Relaxed structures: Sn4SiGe3

A uniaxial stress strained Sn4SiGe3 along [001]. Positive strain is tensile. Indices refer to the conventional cell of the ordered crystal (Cm). On the hexagonal axes of the simpler crystal in which Si and Ge aren't told apart, [001] is of the type <10-10>. The atoms and the rest of the lattice relaxed, so that the only stress is the imposed one.

Sn4SiGe3 (Cm), relaxed in SOGGA (VASP):
{"group": "Cm", "cell": {"a": 15.884, "b": 4.279, "c": 7.379, "beta": 117.66}, "sites": [["Ge", "2a", 0.1626, 0.5, 0.9957], ["Ge", "2a", 0.3347, 0, 0.6678], ["Ge", "2a", 0.3373, 0.5, 0.1694], ["Si", "2a", 0.163, 0, 0.4966], ["Sn", "2a", 0.1, 0, 0.7639], ["Sn", "2a", 0.1017, 0.5, 0.2725], ["Sn", "2a", 0.3996, 0.5, 0.5665], ["Sn", "2a", 0.4011, 0, 0.0676]]}

Sn4SiGe3 (Cm), relaxed in r2SCAN+rVV10 (our DFT code):
{"group": "Cm", "cell": {"a": 15.957, "b": 4.282, "c": 7.4, "beta": 117.62}, "sites": [["Ge", "2a", 0.1629, 0.5, 0.9959], ["Ge", "2a", 0.3347, 0, 0.6682], ["Ge", "2a", 0.337, 0.5, 0.1698], ["Si", "2a", 0.1634, 0, 0.4969], ["Sn", "2a", 0.0999, 0, 0.7635], ["Sn", "2a", 0.1014, 0.5, 0.2715], ["Sn", "2a", 0.3997, 0.5, 0.5667], ["Sn", "2a", 0.401, 0, 0.0675]]}

Sn4SiGe3 (Cm), relaxed in PBEsol+D3(BJ) (SIESTA):
{"group": "Cm", "cell": {"a": 15.901, "b": 4.28, "c": 7.388, "beta": 117.66}, "sites": [["Ge", "2a", 0.1624, 0.5, 0.9954], ["Ge", "2a", 0.3347, 0, 0.6679], ["Ge", "2a", 0.3376, 0.5, 0.17], ["Si", "2a", 0.1628, 0, 0.4964], ["Sn", "2a", 0.0998, 0, 0.7633], ["Sn", "2a", 0.1015, 0.5, 0.2724], ["Sn", "2a", 0.3998, 0.5, 0.5669], ["Sn", "2a", 0.4014, 0, 0.0676]]}

Sn4SiGe3 (Cm), -0.5% uniaxial strain along [001], relaxed in r2SCAN (our DFT code):
{"group": "Cm", "cell": {"a": 16.016, "b": 4.306, "c": 7.395, "beta": 117.49}, "sites": [["Ge", "2a", 0.163, 0.5, 0.9956], ["Ge", "2a", 0.3345, 0, 0.6677], ["Ge", "2a", 0.3369, 0.5, 0.1692], ["Si", "2a", 0.1636, 0, 0.4968], ["Sn", "2a", 0.0998, 0, 0.7638], ["Sn", "2a", 0.1014, 0.5, 0.272], ["Sn", "2a", 0.3997, 0.5, 0.567], ["Sn", "2a", 0.4011, 0, 0.0679]]}

Sn4SiGe3 (Cm), -0.5% uniaxial strain along [001], relaxed in PBEsol (our DFT code):
{"group": "Cm", "cell": {"a": 15.946, "b": 4.304, "c": 7.38, "beta": 117.55}, "sites": [["Ge", "2a", 0.1627, 0.5, 0.9951], ["Ge", "2a", 0.3346, 0, 0.6677], ["Ge", "2a", 0.3372, 0.5, 0.1692], ["Si", "2a", 0.1631, 0, 0.4962], ["Sn", "2a", 0.0999, 0, 0.7639], ["Sn", "2a", 0.1016, 0.5, 0.2726], ["Sn", "2a", 0.3996, 0.5, 0.5671], ["Sn", "2a", 0.4012, 0, 0.0683]]}

Sn4SiGe3 (Cm), -0.5% uniaxial strain along [001], relaxed in r2SCAN+rVV10 (our DFT code):
{"group": "Cm", "cell": {"a": 15.951, "b": 4.288, "c": 7.364, "beta": 117.48}, "sites": [["Ge", "2a", 0.163, 0.5, 0.9956], ["Ge", "2a", 0.3346, 0, 0.6677], ["Ge", "2a", 0.3369, 0.5, 0.1692], ["Si", "2a", 0.1635, 0, 0.4967], ["Sn", "2a", 0.0998, 0, 0.7638], ["Sn", "2a", 0.1013, 0.5, 0.2718], ["Sn", "2a", 0.3998, 0.5, 0.5672], ["Sn", "2a", 0.4011, 0, 0.068]]}

Sn4SiGe3 (Cm), -0.5% uniaxial strain along [001], relaxed in PBEsol+D3(BJ) (SIESTA):
{"group": "Cm", "cell": {"a": 15.891, "b": 4.288, "c": 7.35, "beta": 117.51}, "sites": [["Ge", "2a", 0.1624, 0.5, 0.9951], ["Ge", "2a", 0.3347, 0, 0.6674], ["Ge", "2a", 0.3374, 0.5, 0.1692], ["Si", "2a", 0.163, 0, 0.4962], ["Sn", "2a", 0.0997, 0, 0.7637], ["Sn", "2a", 0.1015, 0.5, 0.273], ["Sn", "2a", 0.3999, 0.5, 0.5673], ["Sn", "2a", 0.4015, 0, 0.0682]]}

Sn4SiGe3 (Cm), +0.5% uniaxial strain along [001], relaxed in r2SCAN (our DFT code):
{"group": "Cm", "cell": {"a": 16.032, "b": 4.294, "c": 7.469, "beta": 117.76}, "sites": [["Ge", "2a", 0.1628, 0.5, 0.9962], ["Ge", "2a", 0.3347, 0, 0.6687], ["Ge", "2a", 0.3371, 0.5, 0.1701], ["Si", "2a", 0.1634, 0, 0.4972], ["Sn", "2a", 0.1001, 0, 0.7632], ["Sn", "2a", 0.1016, 0.5, 0.2715], ["Sn", "2a", 0.3995, 0.5, 0.5661], ["Sn", "2a", 0.4009, 0, 0.0671]]}

Sn4SiGe3 (Cm), +0.5% uniaxial strain along [001], relaxed in PBEsol (our DFT code):
{"group": "Cm", "cell": {"a": 15.96, "b": 4.291, "c": 7.455, "beta": 117.83}, "sites": [["Ge", "2a", 0.1624, 0.5, 0.9958], ["Ge", "2a", 0.3349, 0, 0.6688], ["Ge", "2a", 0.3373, 0.5, 0.1704], ["Si", "2a", 0.163, 0, 0.4968], ["Sn", "2a", 0.1002, 0, 0.7632], ["Sn", "2a", 0.1018, 0.5, 0.2719], ["Sn", "2a", 0.3995, 0.5, 0.566], ["Sn", "2a", 0.4009, 0, 0.0671]]}

Sn4SiGe3 (Cm), +0.5% uniaxial strain along [001], relaxed in r2SCAN+rVV10 (our DFT code):
{"group": "Cm", "cell": {"a": 15.966, "b": 4.276, "c": 7.438, "beta": 117.76}, "sites": [["Ge", "2a", 0.1628, 0.5, 0.9962], ["Ge", "2a", 0.3348, 0, 0.6687], ["Ge", "2a", 0.3371, 0.5, 0.1702], ["Si", "2a", 0.1634, 0, 0.4971], ["Sn", "2a", 0.1, 0, 0.7632], ["Sn", "2a", 0.1014, 0.5, 0.2712], ["Sn", "2a", 0.3997, 0.5, 0.5663], ["Sn", "2a", 0.4009, 0, 0.0671]]}

Sn4SiGe3 (Cm), +0.5% uniaxial strain along [001], relaxed in PBEsol+D3(BJ) (SIESTA):
{"group": "Cm", "cell": {"a": 15.913, "b": 4.271, "c": 7.423, "beta": 117.79}, "sites": [["Ge", "2a", 0.1622, 0.5, 0.9958], ["Ge", "2a", 0.3348, 0, 0.6688], ["Ge", "2a", 0.3376, 0.5, 0.1707], ["Si", "2a", 0.1628, 0, 0.4968], ["Sn", "2a", 0.0999, 0, 0.7626], ["Sn", "2a", 0.1015, 0.5, 0.2719], ["Sn", "2a", 0.3998, 0.5, 0.5663], ["Sn", "2a", 0.4013, 0, 0.0671]]}

Sn4SiGe3 (Cm), +1% uniaxial strain along [001], relaxed in r2SCAN (our DFT code):
{"group": "Cm", "cell": {"a": 16.041, "b": 4.289, "c": 7.507, "beta": 117.9}, "sites": [["Ge", "2a", 0.1627, 0.5, 0.9964], ["Ge", "2a", 0.3348, 0, 0.6691], ["Ge", "2a", 0.3371, 0.5, 0.1706], ["Si", "2a", 0.1634, 0, 0.4975], ["Sn", "2a", 0.1002, 0, 0.7629], ["Sn", "2a", 0.1016, 0.5, 0.2712], ["Sn", "2a", 0.3995, 0.5, 0.5657], ["Sn", "2a", 0.4007, 0, 0.0667]]}

Sn4SiGe3 (Cm), +1% uniaxial strain along [001], relaxed in PBEsol (our DFT code):
{"group": "Cm", "cell": {"a": 15.97, "b": 4.285, "c": 7.492, "beta": 117.97}, "sites": [["Ge", "2a", 0.1623, 0.5, 0.996], ["Ge", "2a", 0.335, 0, 0.6692], ["Ge", "2a", 0.3374, 0.5, 0.1708], ["Si", "2a", 0.1629, 0, 0.4971], ["Sn", "2a", 0.1003, 0, 0.7629], ["Sn", "2a", 0.1018, 0.5, 0.2716], ["Sn", "2a", 0.3994, 0.5, 0.5656], ["Sn", "2a", 0.4008, 0, 0.0667]]}

Sn4SiGe3 (Cm), +1% uniaxial strain along [001], relaxed in SOGGA (VASP):
{"group": "Cm", "cell": {"a": 15.903, "b": 4.262, "c": 7.454, "beta": 117.95}, "sites": [["Ge", "2a", 0.1624, 0.5, 0.9963], ["Ge", "2a", 0.3349, 0, 0.6692], ["Ge", "2a", 0.3374, 0.5, 0.1708], ["Si", "2a", 0.1629, 0, 0.4972], ["Sn", "2a", 0.1002, 0, 0.7629], ["Sn", "2a", 0.1018, 0.5, 0.2715], ["Sn", "2a", 0.3994, 0.5, 0.5655], ["Sn", "2a", 0.4009, 0, 0.0665]]}

Sn4SiGe3 (Cm), +1% uniaxial strain along [001], relaxed in r2SCAN+rVV10 (our DFT code):
{"group": "Cm", "cell": {"a": 15.975, "b": 4.27, "c": 7.475, "beta": 117.89}, "sites": [["Ge", "2a", 0.1627, 0.5, 0.9964], ["Ge", "2a", 0.3349, 0, 0.6692], ["Ge", "2a", 0.3372, 0.5, 0.1707], ["Si", "2a", 0.1633, 0, 0.4974], ["Sn", "2a", 0.1001, 0, 0.7629], ["Sn", "2a", 0.1015, 0.5, 0.271], ["Sn", "2a", 0.3996, 0.5, 0.5658], ["Sn", "2a", 0.4008, 0, 0.0667]]}

Sn4SiGe3 (Cm), +1% uniaxial strain along [001], relaxed in PBEsol+D3(BJ) (SIESTA):
{"group": "Cm", "cell": {"a": 15.923, "b": 4.264, "c": 7.46, "beta": 117.92}, "sites": [["Ge", "2a", 0.1621, 0.5, 0.9961], ["Ge", "2a", 0.335, 0, 0.6693], ["Ge", "2a", 0.3376, 0.5, 0.171], ["Si", "2a", 0.1628, 0, 0.4972], ["Sn", "2a", 0.1, 0, 0.7623], ["Sn", "2a", 0.1016, 0.5, 0.2717], ["Sn", "2a", 0.3997, 0.5, 0.5657], ["Sn", "2a", 0.4012, 0, 0.0667]]}

Sn4SiGe3 (Cm), +1% uniaxial strain along [001], other dimensions held, relaxed in r2SCAN (our DFT code):
{"group": "Cm", "cell": {"a": 16.057, "b": 4.3, "c": 7.507, "beta": 117.86}, "sites": [["Ge", "2a", 0.1627, 0.5, 0.9962], ["Ge", "2a", 0.3348, 0, 0.6689], ["Ge", "2a", 0.3371, 0.5, 0.1704], ["Si", "2a", 0.1634, 0, 0.4974], ["Sn", "2a", 0.1002, 0, 0.7631], ["Sn", "2a", 0.1016, 0.5, 0.2714], ["Sn", "2a", 0.3994, 0.5, 0.5658], ["Sn", "2a", 0.4007, 0, 0.0668]]}

Sn4SiGe3 (Cm), +1% uniaxial strain along [001], other dimensions held, relaxed in PBEsol (our DFT code):
{"group": "Cm", "cell": {"a": 15.985, "b": 4.299, "c": 7.492, "beta": 117.93}, "sites": [["Ge", "2a", 0.1623, 0.5, 0.9958], ["Ge", "2a", 0.335, 0, 0.669], ["Ge", "2a", 0.3374, 0.5, 0.1706], ["Si", "2a", 0.1629, 0, 0.4969], ["Sn", "2a", 0.1003, 0, 0.7632], ["Sn", "2a", 0.1019, 0.5, 0.2719], ["Sn", "2a", 0.3993, 0.5, 0.5657], ["Sn", "2a", 0.4008, 0, 0.0669]]}

Sn4SiGe3 (Cm), +1% uniaxial strain along [001], other dimensions held, relaxed in r2SCAN+rVV10 (our DFT code):
{"group": "Cm", "cell": {"a": 15.991, "b": 4.282, "c": 7.475, "beta": 117.86}, "sites": [["Ge", "2a", 0.1627, 0.5, 0.9963], ["Ge", "2a", 0.3349, 0, 0.669], ["Ge", "2a", 0.3372, 0.5, 0.1705], ["Si", "2a", 0.1633, 0, 0.4972], ["Sn", "2a", 0.1001, 0, 0.7631], ["Sn", "2a", 0.1015, 0.5, 0.2712], ["Sn", "2a", 0.3996, 0.5, 0.5659], ["Sn", "2a", 0.4008, 0, 0.0668]]}

Sn4SiGe3 (Cm), +1% uniaxial strain along [001], other dimensions held, relaxed in PBEsol+D3(BJ) (SIESTA):
{"group": "Cm", "cell": {"a": 15.935, "b": 4.281, "c": 7.46, "beta": 117.89}, "sites": [["Ge", "2a", 0.162, 0.5, 0.9958], ["Ge", "2a", 0.3351, 0, 0.6692], ["Ge", "2a", 0.3376, 0.5, 0.1708], ["Si", "2a", 0.1628, 0, 0.497], ["Sn", "2a", 0.1, 0, 0.7625], ["Sn", "2a", 0.1017, 0.5, 0.272], ["Sn", "2a", 0.3996, 0.5, 0.5658], ["Sn", "2a", 0.4012, 0, 0.0669]]}
